Relaxed structures: TaMoS2Te2

One point defect at a time was put into TaMoS2Te2: Mo interstitial; H interstitial. The perfect cell has 24 atoms. Its lattice was held, and the atoms relaxed.

TaMoS2Te2 (Pm), relaxed in rVV10:
{"group": "Pm", "cell": {"a": 6.008, "b": 3.47, "c": 13.586, "beta": 90.03}, "sites": [["Mo", "1a", 0.1627, 0, 0.7706], ["Mo", "1b", 0.3373, 0.5, 0.2403], ["S", "1a", 0.1702, 0, 0.345], ["S", "1a", 0.8328, 0, 0.8799], ["S", "1b", 0.3258, 0.5, 0.8767], ["S", "1b", 0.6691, 0.5, 0.1342], ["Ta", "1a", 0.8349, 0, 0.2388], ["Ta", "1b", 0.6666, 0.5, 0.775], ["Te", "1a", 0.1773, 0, 0.0955], ["Te", "1a", 0.8348, 0, 0.6279], ["Te", "1b", 0.3265, 0.5, 0.6295], ["Te", "1b", 0.6618, 0.5, 0.3867]]}

A neutral Mo interstitial in TaMoS2Te2 (Pm), 24-atom cell, relaxed in r2SCAN+rVV10 (doubtful: the cells may differ in a second way, such as a distortion that only some of them made, so their differences needn't come from the stated change):
25
Lattice="-5.9292 3.4257 -0.0046 5.9292 3.4257 0.0046 -0.0109 -3.4257 -13.5381" pbc="T T T"
Te -0.695 -2.599 -11.986
Te -0.695 0.818 -11.986
S 2.36 -0.891 -11.564
S 2.308 2.535 -11.562
Mo -1.701 -0.891 -10.066
Ta 1.335 0.791 -10.117
Ta -4.594 0.854 -10.122
Mo -1.639 2.535 -10.033
S -0.64 0.76 -8.65
S 5.289 0.885 -8.645
Te -3.575 2.535 -8.163
Te 2.222 2.535 -8.176
Mo -1.363 -0.891 -7.008
Te 0.568 2.535 -5.059
Te 0.587 -0.891 -5.028
Te -2.336 0.813 -5.031
Te 3.593 0.831 -5.026
Mo -1.363 2.535 -3.165
Ta 1.588 0.859 -3.107
Mo 4.55 2.535 -3.124
Ta 1.588 4.211 -3.107
S 0.574 2.535 -1.651
S -2.35 4.246 -1.704
S 3.58 4.249 -1.699
S 0.597 5.961 -1.686

A neutral Mo interstitial in TaMoS2Te2 (Pm), 24-atom cell, relaxed in rVV10 (doubtful: the cells may differ in a second way, such as a distortion that only some of them made, so their differences needn't come from the stated change):
25
Lattice="-6.0079 3.4696 -0.0017 6.0079 3.4696 0.0017 -0.0042 -3.4696 -13.586" pbc="T T T"
Te -0.702 -2.632 -12.097
Te -0.702 0.828 -12.097
S 2.392 -0.902 -11.673
S 2.34 2.568 -11.665
Ta 1.363 0.797 -10.203
Ta -4.645 0.869 -10.205
Mo -1.73 -0.902 -10.14
Mo -1.668 2.568 -10.113
S -0.641 0.771 -8.715
S 5.366 0.895 -8.713
Te -3.621 2.568 -8.2
Te 2.239 2.568 -8.211
Mo -1.369 -0.902 -7.048
Te 0.58 2.568 -5.056
Te 0.602 -0.902 -5.023
Te -2.365 0.826 -5.03
Te 3.643 0.84 -5.029
Ta 1.612 0.874 -3.065
Mo -1.372 2.568 -3.122
Mo 4.615 2.568 -3.088
Ta 1.612 4.261 -3.065
S 0.589 2.568 -1.585
S -2.377 4.301 -1.648
S 3.631 4.304 -1.647
S 0.611 6.037 -1.626

A neutral H interstitial in TaMoS2Te2 (Pm), 24-atom cell, relaxed in r2SCAN+rVV10:
25
Lattice="-5.9292 3.4257 -0.0046 5.9292 3.4257 0.0046 -0.0109 -3.4257 -13.5381" pbc="T T T"
Te -1.144 0.023 -12.228
Te 4.786 -0.023 -12.223
S 1.915 -1.713 -11.758
S 1.897 1.713 -11.702
H -0.168 -1.713 -10.384
Ta 0.885 -0.024 -10.29
Mo -2.097 1.713 -10.289
Mo 3.89 1.713 -10.269
Ta 0.885 3.45 -10.29
S -1.108 0.044 -8.833
S -1.108 3.381 -8.833
Te -4.019 1.713 -8.327
Te 1.923 1.713 -8.348
Te 0.899 -0.001 -5.014
Te -2.016 1.713 -4.983
Te 3.911 1.713 -4.981
Te 0.899 3.426 -5.014
Mo -1.042 -0.001 -3.107
Ta -4.038 1.713 -3.053
Ta 1.888 1.713 -3.051
Mo -1.042 3.427 -3.107
S -2.012 1.713 -1.685
S -2.016 5.138 -1.687
S -5.019 3.425 -1.646
S 0.911 3.426 -1.641

A neutral H interstitial in TaMoS2Te2 (Pm), 24-atom cell, relaxed in rVV10:
25
Lattice="-6.0079 3.4696 -0.0017 6.0079 3.4696 0.0017 -0.0042 -3.4696 -13.586" pbc="T T T"
Te -1.149 0.022 -12.301
Te 4.859 -0.022 -12.299
S 1.952 -1.735 -11.813
S 1.932 1.735 -11.754
H -0.158 -1.735 -10.414
Ta 0.904 -0.022 -10.327
Mo -2.11 1.735 -10.319
Mo 3.954 1.735 -10.3
Ta 0.904 3.492 -10.327
S -1.11 0.047 -8.843
S -1.11 3.423 -8.843
Te -4.057 1.735 -8.323
Te 1.963 1.735 -8.346
Te 0.904 -0.001 -5.057
Te 0.904 3.47 -5.057
Te -2.051 1.735 -5.031
Te 3.956 1.735 -5.033
Mo -1.065 -0.001 -3.117
Ta -4.092 1.735 -3.057
Ta 1.914 1.735 -3.06
Mo -1.065 3.471 -3.117
S -2.043 1.735 -1.675
S -2.047 5.204 -1.676
S -5.089 3.469 -1.632
S 0.919 3.47 -1.63
